Crystal record: LiVC2O6 (R-3)

The starting structure is Materials Project mp-762019.

Method
VASP relaxed the atoms and the lattice in PBE+U, with PBE PAW potentials (Li_sv, C, O, V_pv), a 520 eV cutoff, Gaussian smearing of 0.05 eV, U = 3.25 eV on V d and 6×6×6 k-points along the computed cell's own vectors. r2SCAN was run once at that geometry, with no U, from the same starting spins. The spins are collinear and spin–orbit coupling is left out, so no moment has an orbital part. An atom's moment is the part within a sphere round it, so the atoms' moments needn't add up to the cell's. In a test, such moments on V to Ni lay typically 0.2 to 0.4 μB from measured ordered moments. In a test, a search of spin orders like the one below ended with antiparallel spins for three in four known antiferromagnets, and with parallel ones for seven in eight ferromagnets.

Computing times, on virtual CPUs of a shared server
Method | k-points | Work | Runs | Total CPU time
PBE+U (VASP) | 6×6×6 | 1 cell of 10 atoms, relaxed | 6 | 77 min
r2SCAN (VASP) | 6×6×6 | 1 cell of 10 atoms, fixed geometry | 1 | 7.9 min
A total includes any relaxation, mostly from another method's geometry, and further runs for band edges, spin states, other properties or references, whose cells and meshes can differ.

The PBE+U formation energy is against the pure elements, each relaxed by the same method but with no U on V. It includes the fitted corrections of Wang et al. (2021) that the Materials Project uses: −0.687 eV for each O and −1.700 eV for each V. In a test on known compounds, such values lay typically 0.05 eV per atom from measured enthalpies, and over 0.18 in one case of ten. It doesn't show whether the crystal is stable against other compounds.

Structure
The crystal is trigonal, R-3 (No. 148, hexagonal axes), with a = 4.690 Å, c = 15.279 Å. These and the sites are of the conventional cell, and the computed one has 10 atoms.

Element | Site | Position | Spin moment in PBE+U (μB) | Spin moment in r2SCAN (μB)
Li | 3a | 0, 0, 0 | 0.00 | 0.00
C | 6c | 0, 0, 0.2451 | 0.01 | 0.02
O | 18f | 0.3962, 0.0510, 0.0879 | −0.01 | −0.01
V | 3b | 0, 0, 1/2 | 1.92 | 1.88

Results
Property | Method and value
Net spin moment of the 10-atom cell | PBE+U gives 2.00 μB, r2SCAN gives 2.00 μB
Formation energy | PBE+U gives −2.147 eV/atom
Volume | PBE+U gives 9.70 Å³ per atom

In PBE+U the state given has parallel spins, and a gap at the computed k-points. Its spins started with sizes of 3 μB on V. The crystal was first relaxed from a start with parallel spins, and two other patterns of signs were then tried at that geometry. The first state is the one given. The nearest other had antiparallel spins that cancel, and lay within 1 meV per atom of V of it, above or below. So small a difference leaves the true order open. The relaxation kept the symmetry of the atoms and their starting spins. Any distortions of under 0.02 Å were then averaged out.